Relaxed structures: Ba3Sr2CaPd3Ag3

Biaxial strain was applied to Ba3Sr2CaPd3Ag3 in the (100) plane. Positive strain is tensile. Indices refer to the conventional cell of the ordered crystal (C2). The atoms and the rest of the lattice relaxed, so that the only stress is the imposed one.

Ba3Sr2CaPd3Ag3 (C2), relaxed in r2SCAN+rVV10:
{"group": "C2", "cell": {"a": 10.351, "b": 11.654, "c": 6.403, "beta": 112.16}, "sites": [["Ag", "2b", 0, 0.591, 0.5], ["Ag", "4c", 0.1623, 0.0862, 0.8268], ["Ba", "2a", 0, 0.67, 0], ["Ba", "4c", 0.1687, 0.1684, 0.3338], ["Ca", "2b", 0, 0.8903, 0.5], ["Pd", "2a", 0, 0.9485, 0], ["Pd", "4c", 0.1727, 0.4506, 0.3419], ["Sr", "4c", 0.1675, 0.3876, 0.8351]]}

Ba3Sr2CaPd3Ag3 (C2), -2% biaxial strain in the (100) plane, relaxed in r2SCAN:
{"group": "C2", "cell": {"a": 10.55, "b": 11.517, "c": 6.326, "beta": 111.54}, "sites": [["Ag", "2b", 0, 0.592, 0.5], ["Ag", "4c", 0.1619, 0.0861, 0.8264], ["Ba", "2a", 0, 0.6704, 0], ["Ba", "4c", 0.1686, 0.1685, 0.3334], ["Ca", "2b", 0, 0.8896, 0.5], ["Pd", "2a", 0, 0.9482, 0], ["Pd", "4c", 0.1718, 0.4508, 0.3409], ["Sr", "4c", 0.1675, 0.3873, 0.8348]]}

Ba3Sr2CaPd3Ag3 (C2), -2% biaxial strain in the (100) plane, relaxed in PBEsol:
{"group": "C2", "cell": {"a": 10.412, "b": 11.292, "c": 6.232, "beta": 111.89}, "sites": [["Ag", "2b", 0, 0.5928, 0.5], ["Ag", "4c", 0.1619, 0.0868, 0.826], ["Ba", "2a", 0, 0.6702, 0], ["Ba", "4c", 0.1686, 0.1688, 0.3327], ["Ca", "2b", 0, 0.8887, 0.5], ["Pd", "2a", 0, 0.9481, 0], ["Pd", "4c", 0.1718, 0.4509, 0.3417], ["Sr", "4c", 0.1671, 0.3863, 0.8349]]}

Ba3Sr2CaPd3Ag3 (C2), -2% biaxial strain in the (100) plane, relaxed in r2SCAN+rVV10:
{"group": "C2", "cell": {"a": 10.474, "b": 11.42, "c": 6.275, "beta": 111.69}, "sites": [["Ag", "2b", 0, 0.5927, 0.5], ["Ag", "4c", 0.1618, 0.0868, 0.8261], ["Ba", "2a", 0, 0.6706, 0], ["Ba", "4c", 0.1686, 0.169, 0.3331], ["Ca", "2b", 0, 0.8889, 0.5], ["Pd", "2a", 0, 0.9476, 0], ["Pd", "4c", 0.1719, 0.4502, 0.3412], ["Sr", "4c", 0.1674, 0.3868, 0.835]]}

Ba3Sr2CaPd3Ag3 (C2), -2% biaxial strain in the (100) plane, relaxed in HSE06:
{"group": "C2", "cell": {"a": 10.662, "b": 11.625, "c": 6.388, "beta": 112.0}, "sites": [["Ag", "2b", 0, 0.5923, 0.5], ["Ag", "4c", 0.1621, 0.0865, 0.8263], ["Ba", "2a", 0, 0.6702, 0], ["Ba", "4c", 0.1685, 0.1677, 0.3333], ["Ca", "2b", 0, 0.8895, 0.5], ["Pd", "2a", 0, 0.9482, 0], ["Pd", "4c", 0.1716, 0.4507, 0.341], ["Sr", "4c", 0.1674, 0.3877, 0.8349]]}

Ba3Sr2CaPd3Ag3 (C2), -1% biaxial strain in the (100) plane, relaxed in r2SCAN:
{"group": "C2", "cell": {"a": 10.485, "b": 11.634, "c": 6.39, "beta": 111.79}, "sites": [["Ag", "2b", 0, 0.5912, 0.5], ["Ag", "4c", 0.1622, 0.0859, 0.8267], ["Ba", "2a", 0, 0.6701, 0], ["Ba", "4c", 0.1686, 0.1682, 0.3337], ["Ca", "2b", 0, 0.8903, 0.5], ["Pd", "2a", 0, 0.9486, 0], ["Pd", "4c", 0.1723, 0.4509, 0.3414], ["Sr", "4c", 0.1676, 0.3877, 0.8349]]}

Ba3Sr2CaPd3Ag3 (C2), -1% biaxial strain in the (100) plane, relaxed in PBEsol:
{"group": "C2", "cell": {"a": 10.35, "b": 11.407, "c": 6.296, "beta": 112.15}, "sites": [["Ag", "2b", 0, 0.5921, 0.5], ["Ag", "4c", 0.1621, 0.0866, 0.8264], ["Ba", "2a", 0, 0.6699, 0], ["Ba", "4c", 0.1686, 0.1684, 0.333], ["Ca", "2b", 0, 0.8894, 0.5], ["Pd", "2a", 0, 0.9486, 0], ["Pd", "4c", 0.1722, 0.4511, 0.3422], ["Sr", "4c", 0.1671, 0.3867, 0.8349]]}

Ba3Sr2CaPd3Ag3 (C2), -1% biaxial strain in the (100) plane, relaxed in r2SCAN+rVV10:
{"group": "C2", "cell": {"a": 10.409, "b": 11.537, "c": 6.339, "beta": 111.92}, "sites": [["Ag", "2b", 0, 0.592, 0.5], ["Ag", "4c", 0.1621, 0.0866, 0.8265], ["Ba", "2a", 0, 0.6703, 0], ["Ba", "4c", 0.1686, 0.1687, 0.3335], ["Ca", "2b", 0, 0.8896, 0.5], ["Pd", "2a", 0, 0.948, 0], ["Pd", "4c", 0.1723, 0.4504, 0.3416], ["Sr", "4c", 0.1675, 0.3872, 0.8351]]}

Ba3Sr2CaPd3Ag3 (C2), -1% biaxial strain in the (100) plane, relaxed in HSE06:
{"group": "C2", "cell": {"a": 10.603, "b": 11.744, "c": 6.453, "beta": 112.25}, "sites": [["Ag", "2b", 0, 0.5916, 0.5], ["Ag", "4c", 0.1623, 0.0863, 0.8266], ["Ba", "2a", 0, 0.6698, 0], ["Ba", "4c", 0.1685, 0.1674, 0.3335], ["Ca", "2b", 0, 0.8901, 0.5], ["Pd", "2a", 0, 0.9486, 0], ["Pd", "4c", 0.172, 0.451, 0.3414], ["Sr", "4c", 0.1675, 0.3881, 0.8349]]}

Ba3Sr2CaPd3Ag3 (C2), +1% biaxial strain in the (100) plane, relaxed in r2SCAN:
{"group": "C2", "cell": {"a": 10.372, "b": 11.869, "c": 6.52, "beta": 112.28}, "sites": [["Ag", "2b", 0, 0.5889, 0.5], ["Ag", "4c", 0.1626, 0.085, 0.8273], ["Ba", "2a", 0, 0.6694, 0], ["Ba", "4c", 0.1687, 0.1675, 0.3342], ["Ca", "2b", 0, 0.892, 0.5], ["Pd", "2a", 0, 0.9498, 0], ["Pd", "4c", 0.1731, 0.4516, 0.342], ["Sr", "4c", 0.1678, 0.3886, 0.8351]]}

Ba3Sr2CaPd3Ag3 (C2), +1% biaxial strain in the (100) plane, relaxed in PBEsol:
{"group": "C2", "cell": {"a": 10.242, "b": 11.638, "c": 6.423, "beta": 112.62}, "sites": [["Ag", "2b", 0, 0.59, 0.5], ["Ag", "4c", 0.1627, 0.0856, 0.827], ["Ba", "2a", 0, 0.6692, 0], ["Ba", "4c", 0.1687, 0.1677, 0.3336], ["Ca", "2b", 0, 0.8909, 0.5], ["Pd", "2a", 0, 0.9499, 0], ["Pd", "4c", 0.1728, 0.4518, 0.3428], ["Sr", "4c", 0.1672, 0.3876, 0.8349]]}

Ba3Sr2CaPd3Ag3 (C2), +1% biaxial strain in the (100) plane, relaxed in r2SCAN+rVV10:
{"group": "C2", "cell": {"a": 10.299, "b": 11.77, "c": 6.468, "beta": 112.39}, "sites": [["Ag", "2b", 0, 0.5899, 0.5], ["Ag", "4c", 0.1626, 0.0857, 0.8271], ["Ba", "2a", 0, 0.6697, 0], ["Ba", "4c", 0.1687, 0.1681, 0.334], ["Ca", "2b", 0, 0.8911, 0.5], ["Pd", "2a", 0, 0.9492, 0], ["Pd", "4c", 0.173, 0.451, 0.3422], ["Sr", "4c", 0.1676, 0.3881, 0.8352]]}

Ba3Sr2CaPd3Ag3 (C2), +1% biaxial strain in the (100) plane, relaxed in HSE06:
{"group": "C2", "cell": {"a": 10.505, "b": 11.981, "c": 6.583, "beta": 112.77}, "sites": [["Ag", "2b", 0, 0.5896, 0.5], ["Ag", "4c", 0.1628, 0.0854, 0.8271], ["Ba", "2a", 0, 0.6688, 0], ["Ba", "4c", 0.1685, 0.1665, 0.3338], ["Ca", "2b", 0, 0.8916, 0.5], ["Pd", "2a", 0, 0.95, 0], ["Pd", "4c", 0.1727, 0.4519, 0.3421], ["Sr", "4c", 0.1677, 0.3889, 0.835]]}

Ba3Sr2CaPd3Ag3 (C2), +2% biaxial strain in the (100) plane, relaxed in r2SCAN:
{"group": "C2", "cell": {"a": 10.322, "b": 11.987, "c": 6.584, "beta": 112.52}, "sites": [["Ag", "2b", 0, 0.5875, 0.5], ["Ag", "4c", 0.1628, 0.0844, 0.8275], ["Ba", "2a", 0, 0.6689, 0], ["Ba", "4c", 0.1688, 0.1671, 0.3344], ["Ca", "2b", 0, 0.893, 0.5], ["Pd", "2a", 0, 0.9506, 0], ["Pd", "4c", 0.1734, 0.4521, 0.3422], ["Sr", "4c", 0.1679, 0.3891, 0.8352]]}

Ba3Sr2CaPd3Ag3 (C2), +2% biaxial strain in the (100) plane, relaxed in PBEsol:
{"group": "C2", "cell": {"a": 10.195, "b": 11.753, "c": 6.486, "beta": 112.86}, "sites": [["Ag", "2b", 0, 0.5886, 0.5], ["Ag", "4c", 0.1629, 0.0849, 0.8273], ["Ba", "2a", 0, 0.6688, 0], ["Ba", "4c", 0.1687, 0.1673, 0.3338], ["Ca", "2b", 0, 0.8919, 0.5], ["Pd", "2a", 0, 0.9508, 0], ["Pd", "4c", 0.1731, 0.4524, 0.343], ["Sr", "4c", 0.1673, 0.3881, 0.835]]}

Ba3Sr2CaPd3Ag3 (C2), +2% biaxial strain in the (100) plane, relaxed in r2SCAN+rVV10:
{"group": "C2", "cell": {"a": 10.25, "b": 11.886, "c": 6.532, "beta": 112.63}, "sites": [["Ag", "2b", 0, 0.5886, 0.5], ["Ag", "4c", 0.1628, 0.0851, 0.8273], ["Ba", "2a", 0, 0.6694, 0], ["Ba", "4c", 0.1688, 0.1677, 0.3342], ["Ca", "2b", 0, 0.892, 0.5], ["Pd", "2a", 0, 0.95, 0], ["Pd", "4c", 0.1733, 0.4514, 0.3424], ["Sr", "4c", 0.1677, 0.3885, 0.8352]]}

Ba3Sr2CaPd3Ag3 (C2), +2% biaxial strain in the (100) plane, relaxed in HSE06:
{"group": "C2", "cell": {"a": 10.462, "b": 12.1, "c": 6.649, "beta": 113.03}, "sites": [["Ag", "2b", 0, 0.5884, 0.5], ["Ag", "4c", 0.163, 0.0848, 0.8272], ["Ba", "2a", 0, 0.6682, 0], ["Ba", "4c", 0.1685, 0.166, 0.334], ["Ca", "2b", 0, 0.8925, 0.5], ["Pd", "2a", 0, 0.951, 0], ["Pd", "4c", 0.173, 0.4526, 0.3423], ["Sr", "4c", 0.1678, 0.3894, 0.8351]]}

Ba3Sr2CaPd3Ag3 (C2), +2% biaxial strain in the (100) plane, other dimensions held, relaxed in r2SCAN:
{"group": "C2", "cell": {"a": 10.456, "b": 11.987, "c": 6.584, "beta": 112.44}, "sites": [["Ag", "2b", 0, 0.5873, 0.5], ["Ag", "4c", 0.1627, 0.0841, 0.8274], ["Ba", "2a", 0, 0.6682, 0], ["Ba", "4c", 0.1687, 0.1663, 0.3343], ["Ca", "2b", 0, 0.8931, 0.5], ["Pd", "2a", 0, 0.9514, 0], ["Pd", "4c", 0.1731, 0.4531, 0.3418], ["Sr", "4c", 0.1681, 0.3892, 0.8351]]}

Ba3Sr2CaPd3Ag3 (C2), +2% biaxial strain in the (100) plane, other dimensions held, relaxed in PBEsol:
{"group": "C2", "cell": {"a": 10.324, "b": 11.753, "c": 6.486, "beta": 112.79}, "sites": [["Ag", "2b", 0, 0.5884, 0.5], ["Ag", "4c", 0.1627, 0.0845, 0.8271], ["Ba", "2a", 0, 0.6682, 0], ["Ba", "4c", 0.1687, 0.1666, 0.3337], ["Ca", "2b", 0, 0.892, 0.5], ["Pd", "2a", 0, 0.9516, 0], ["Pd", "4c", 0.1728, 0.4535, 0.3425], ["Sr", "4c", 0.1675, 0.3882, 0.8349]]}

Ba3Sr2CaPd3Ag3 (C2), +2% biaxial strain in the (100) plane, other dimensions held, relaxed in r2SCAN+rVV10:
{"group": "C2", "cell": {"a": 10.38, "b": 11.886, "c": 6.532, "beta": 112.55}, "sites": [["Ag", "2b", 0, 0.5884, 0.5], ["Ag", "4c", 0.1626, 0.0847, 0.8273], ["Ba", "2a", 0, 0.6688, 0], ["Ba", "4c", 0.1687, 0.167, 0.3342], ["Ca", "2b", 0, 0.8921, 0.5], ["Pd", "2a", 0, 0.9507, 0], ["Pd", "4c", 0.173, 0.4524, 0.3419], ["Sr", "4c", 0.1679, 0.3887, 0.8352]]}

Ba3Sr2CaPd3Ag3 (C2), +2% biaxial strain in the (100) plane, other dimensions held, relaxed in HSE06:
{"group": "C2", "cell": {"a": 10.584, "b": 12.1, "c": 6.649, "beta": 112.93}, "sites": [["Ag", "2b", 0, 0.5883, 0.5], ["Ag", "4c", 0.1629, 0.0845, 0.8272], ["Ba", "2a", 0, 0.6676, 0], ["Ba", "4c", 0.1685, 0.1653, 0.3339], ["Ca", "2b", 0, 0.8926, 0.5], ["Pd", "2a", 0, 0.9517, 0], ["Pd", "4c", 0.1728, 0.4536, 0.3419], ["Sr", "4c", 0.168, 0.3894, 0.835]]}
